Relaxed structures: PbI2

In a sheet of PbI2, every Pb atom was replaced by Cd or Sn. Each began in the structure of PbI2, and the atoms and the in-plane lattice relaxed within its symmetry.

A sheet of SnI2, held on the lattice of PbI2, relaxed in PBEsol (GPAW):
3
Lattice="4.5354 0 0 -2.2677 3.9278 0 0 0 16.7819" pbc="T T F"
I 0 0 6.594
Sn 2.268 1.309 8.391
I 0 2.619 10.187
